Relaxed structures: ZnO

Superlattices of ZnO and MgO were built with (001) interfaces. Each has n planes of Zn and then n of Mg, and n was varied. Each stands free: its atoms and lattice relaxed, so the two kinds of layer share one in-plane lattice. The two pure crystals are given unstrained, in the same structure.

MgZnO2 (P-4m2), 1 + 1 superlattice, relaxed in PBEsol (GPAW):
{"group": "P-4m2", "cell": {"a": 3.251, "c": 4.486}, "sites": [["Mg", "1a", 0, 0, 0], ["O", "2g", 0, 0.5, 0.2483], ["Zn", "1c", 0.5, 0.5, 0.5]]}

MgZnO2 (P-4m2), 2 + 2 superlattice, relaxed in PBEsol (GPAW):
{"group": "P-4m2", "cell": {"a": 3.24, "c": 9.047}, "sites": [["Mg", "2g", 0, 0.5, 0.1265], ["O", "1b", 0.5, 0.5, 0], ["O", "1c", 0.5, 0.5, 0.5], ["O", "2e", 0, 0, 0.2503], ["Zn", "2g", 0, 0.5, 0.6246]]}

MgZnO2 (P-4m2), 3 + 3 superlattice, relaxed in PBEsol (GPAW):
{"group": "P-4m2", "cell": {"a": 3.236, "c": 13.613}, "sites": [["Mg", "1b", 0.5, 0.5, 0], ["Mg", "2e", 0, 0, 0.1685], ["O", "2g", 0, 0.5, 0.2508], ["O", "2g", 0, 0.5, 0.5828], ["O", "2g", 0, 0.5, 0.9158], ["Zn", "1d", 0, 0, 0.5], ["Zn", "2f", 0.5, 0.5, 0.3342]]}

MgZnO2 (P-4m2), 4 + 4 superlattice, relaxed in PBEsol (GPAW):
{"group": "P-4m2", "cell": {"a": 3.234, "c": 18.177}, "sites": [["Mg", "2g", 0, 0.5, 0.1894], ["Mg", "2g", 0, 0.5, 0.9369], ["O", "1a", 0, 0, 0], ["O", "1d", 0, 0, 0.5], ["O", "2e", 0, 0, 0.2511], ["O", "2f", 0.5, 0.5, 0.1262], ["O", "2f", 0.5, 0.5, 0.3758], ["Zn", "2g", 0, 0.5, 0.4379], ["Zn", "2g", 0, 0.5, 0.6864]]}
